Relaxed structures: Cd2SnGeP4

Films of Cd2SnGeP4 with (100) faces were cut to different thicknesses. Each has the bulk's composition, and bare surfaces. The in-plane lattice was held at the bulk's, and all atoms relaxed.

The (100) surface of Cd2SnGeP4 (I-4), 5.8 Å film, relaxed in r2SCAN (VASP):
16
Lattice="5.8449 0 0 0 11.2304 0 0 0 18.6307" pbc="T T F"
P 1.83 3.122 6.596
P 3.587 1.821 6.748
Cd 2.765 5.227 7.6
Sn 2.282 0.036 8.059
Ge 5.694 2.634 8.144
Cd 0.264 9.164 8.31
P 1.775 7.177 8.805
P 4.718 4.509 9.124
P 4.05 10.124 9.506
P 1.148 1.562 9.825
Cd 2.658 3.549 10.321
Ge 3.074 8.25 10.487
Sn 0.641 5.651 10.572
Cd 0.157 10.842 11.031
P 5.18 7.436 11.883
P 1.092 8.737 12.035

The (100) surface of Cd2SnGeP4 (I-4), 5.8 Å film, relaxed in PBEsol (Quantum ESPRESSO):
16
Lattice="5.7906 0 0 0 11.1984 0 0 0 18.6307" pbc="T T F"
P 1.813 3.098 6.612
P 3.586 1.806 6.769
Cd 2.699 5.204 7.602
Sn 2.242 0.037 8.066
Ge 5.631 2.626 8.149
Cd 0.245 9.129 8.368
P 1.761 7.166 8.79
P 4.67 4.529 9.095
P 4.016 10.128 9.536
P 1.134 1.567 9.841
Cd 2.65 3.53 10.263
Ge 3.055 8.225 10.481
Sn 0.653 5.636 10.565
Cd 0.196 10.804 11.029
P 5.1 7.405 11.862
P 1.082 8.697 12.018

The (100) surface of Cd2SnGeP4 (I-4), 8.7 Å film, relaxed in r2SCAN (VASP):
24
Lattice="5.8449 0 0 0 11.2304 0 0 0 21.5275" pbc="T T F"
P 1.943 3.324 6.421
P 3.668 1.954 6.494
Sn 2.488 11.177 7.8
Ge 5.829 2.707 7.903
Cd 2.628 5.167 8.011
Cd 0.47 9.155 8.157
P 4.625 4.258 9.222
P 1.575 7.124 9.313
P 4.135 9.799 9.301
P 1.277 1.466 9.385
Cd 2.922 2.882 10.764
Sn 0 5.782 10.764
Ge 2.922 8.39 10.764
Cd 0 11.063 10.764
P 4.568 1.466 12.142
P 4.27 7.124 12.214
P 1.71 9.799 12.226
P 1.22 4.258 12.306
Cd 5.375 9.155 13.37
Cd 3.217 5.167 13.517
Ge 0.016 2.707 13.624
Sn 3.357 11.177 13.728
P 2.177 1.954 15.033
P 3.901 3.324 15.107

The (100) surface of Cd2SnGeP4 (I-4), 8.7 Å film, relaxed in PBEsol (Quantum ESPRESSO):
24
Lattice="5.7906 0 0 0 11.1984 0 0 0 21.5275" pbc="T T F"
P 1.917 3.312 6.449
P 3.65 1.945 6.527
Sn 2.464 11.158 7.834
Ge 5.761 2.692 7.924
Cd 2.577 5.141 8.034
Cd 0.481 9.146 8.186
P 4.557 4.241 9.238
P 1.557 7.103 9.289
P 4.103 9.768 9.305
P 1.261 1.471 9.426
Cd 2.895 2.892 10.764
Sn 0 5.771 10.764
Ge 2.895 8.353 10.764
Cd 0 11.007 10.764
P 4.529 1.471 12.101
P 4.233 7.103 12.238
P 1.687 9.768 12.222
P 1.234 4.241 12.29
Cd 5.309 9.146 13.342
Cd 3.213 5.141 13.494
Ge 0.029 2.692 13.603
Sn 3.326 11.158 13.694
P 2.141 1.945 15.001
P 3.873 3.312 15.078

The (100) surface of Cd2SnGeP4 (I-4), 11.6 Å film, relaxed in r2SCAN (VASP):
32
Lattice="5.8449 0 0 0 11.2304 0 0 0 24.4243" pbc="T T F"
P 1.908 3.303 6.408
P 3.615 1.905 6.486
Sn 2.409 11.138 7.754
Ge 5.815 2.664 7.876
Cd 2.639 5.153 7.972
Cd 0.417 9.095 8.237
P 4.653 4.241 9.177
P 1.627 7.094 9.312
P 4.129 9.943 9.297
P 1.227 1.42 9.383
Cd 2.95 2.852 10.627
Ge 2.995 8.459 10.696
Sn 0.064 5.692 10.767
Cd 5.707 11.198 10.904
P 4.38 7.184 12.058
P 1.573 9.732 12.128
P 1.35 4.117 12.296
P 4.388 1.569 12.367
Cd 3.06 5.583 13.52
Sn 2.858 0.077 13.657
Ge 5.773 2.844 13.729
Cd 5.818 8.467 13.798
P 1.695 7.035 15.041
P 1.295 1.479 15.112
P 4.638 4.327 15.128
P 4.115 9.856 15.248
Cd 2.505 3.48 16.187
Ge 2.952 8.279 16.548
Cd 0.284 10.768 16.453
Sn 0.513 5.523 16.67
P 5.153 7.521 17.938
P 1.014 8.919 18.016

The (100) surface of Cd2SnGeP4 (I-4), 11.6 Å film, relaxed in PBEsol (Quantum ESPRESSO):
32
Lattice="5.7906 0 0 0 11.1984 0 0 0 24.4243" pbc="T T F"
P 1.884 3.293 6.437
P 3.599 1.898 6.522
Sn 2.384 11.108 7.778
Ge 5.748 2.65 7.899
Cd 2.584 5.126 7.999
Cd 0.421 9.074 8.281
P 4.589 4.233 9.193
P 1.613 7.072 9.308
P 4.1 9.934 9.319
P 1.219 1.418 9.414
Cd 2.927 2.851 10.62
Ge 2.97 8.433 10.705
Sn 0.066 5.678 10.781
Cd 5.662 11.159 10.92
P 4.342 7.168 12.088
P 1.536 9.69 12.139
P 4.344 1.569 12.336
P 1.359 4.091 12.286
Cd 3.024 5.56 13.505
Sn 2.83 0.079 13.643
Ge 5.716 2.834 13.72
Cd 5.758 8.45 13.804
P 1.677 7.017 15.01
P 1.282 1.473 15.117
P 4.586 4.334 15.105
P 4.097 9.832 15.232
Cd 2.474 3.474 16.143
Cd 0.312 10.725 16.425
Ge 2.938 8.249 16.525
Sn 0.512 5.509 16.647
P 5.087 7.498 17.903
P 1.011 8.892 17.987

The (100) surface of Cd2SnGeP4 (I-4), 14.5 Å film, relaxed in r2SCAN (VASP):
40
Lattice="5.8449 0 0 0 11.2304 0 0 0 27.3211" pbc="T T F"
P 1.915 3.285 6.393
P 3.628 1.891 6.473
Sn 2.432 11.152 7.769
Ge 5.825 2.65 7.868
Cd 2.623 5.128 7.976
Cd 0.444 9.12 8.186
P 4.638 4.207 9.17
P 1.601 7.094 9.277
P 4.15 9.916 9.279
P 1.251 1.437 9.392
Cd 2.963 2.847 10.693
Sn 0.025 5.699 10.725
Ge 2.997 8.427 10.66
Cd 5.737 11.179 10.875
P 4.313 7.129 12.057
P 1.616 9.714 12.091
P 1.359 4.213 12.268
P 4.442 1.525 12.365
Sn 2.922 0.001 13.661
Ge 0 2.881 13.661
Cd 2.922 5.666 13.661
Cd 0 8.446 13.661
P 1.403 1.525 14.956
P 4.486 4.213 15.053
P 4.228 9.714 15.23
P 1.532 7.129 15.264
Cd 0.108 11.179 16.446
Cd 2.882 2.847 16.628
Sn 5.82 5.699 16.596
Ge 2.848 8.427 16.661
P 4.594 1.437 17.929
P 4.244 7.094 18.044
P 1.695 9.916 18.042
P 1.207 4.207 18.151
Cd 5.401 9.12 19.136
Cd 3.222 5.128 19.346
Ge 0.02 2.65 19.453
Sn 3.413 11.152 19.552
P 2.217 1.891 20.848
P 3.93 3.285 20.929

The (100) surface of Cd2SnGeP4 (I-4), 14.5 Å film, relaxed in PBEsol (Quantum ESPRESSO):
40
Lattice="5.7906 0 0 0 11.1984 0 0 0 27.3211" pbc="T T F"
P 1.899 3.277 6.429
P 3.617 1.885 6.515
Sn 2.408 11.125 7.803
Ge 5.763 2.637 7.895
Cd 2.574 5.103 8.014
Cd 0.448 9.1 8.234
P 4.575 4.19 9.196
P 1.584 7.072 9.277
P 4.121 9.904 9.306
P 1.244 1.439 9.432
Cd 2.938 2.845 10.707
Sn 0.024 5.684 10.743
Ge 2.97 8.401 10.675
Cd 5.689 11.143 10.892
P 4.271 7.108 12.09
P 1.583 9.683 12.101
P 4.399 1.521 12.349
P 1.368 4.197 12.273
Sn 2.895 0 13.661
Ge 0 2.872 13.661
Cd 2.895 5.648 13.661
Cd 0 8.422 13.661
P 1.391 1.521 14.972
P 4.422 4.197 15.049
P 1.519 7.108 15.231
P 4.208 9.683 15.22
Cd 0.102 11.143 16.429
Cd 2.852 2.845 16.615
Sn 5.766 5.684 16.578
Ge 2.82 8.401 16.646
P 4.546 1.439 17.889
P 4.206 7.072 18.044
P 1.67 9.904 18.015
P 1.215 4.19 18.125
Cd 5.342 9.1 19.087
Cd 3.216 5.103 19.307
Ge 0.027 2.637 19.426
Sn 3.383 11.125 19.518
P 2.174 1.885 20.806
P 3.892 3.277 20.892
